Relaxed structures: CV2

In CV2, every V atom was replaced by Nb or Ta. Each began in the structure of CV2, and the atoms and the lattice relaxed within its symmetry.

CV2 (P-3m1), relaxed in r2SCAN (GPAW):
{"group": "P-3m1", "cell": {"a": 2.887, "c": 4.51}, "sites": [["C", "1a", 0, 0, 0], ["V", "2d", "1/3", "2/3", 0.2545]]}

CTa2 (P-3m1), held on the lattice of CV2, relaxed in PBEsol (VASP):
{"group": "P-3m1", "cell": {"a": 2.861, "c": 4.481}, "sites": [["C", "1a", 0, 0, 0], ["Ta", "2d", "1/3", "2/3", 0.2643]]}

CTa2 (P-3m1), held on the lattice of CV2, relaxed in PBE (GPAW):
{"group": "P-3m1", "cell": {"a": 2.899, "c": 4.531}, "sites": [["C", "1a", 0, 0, 0], ["Ta", "2d", "1/3", "2/3", 0.2633]]}
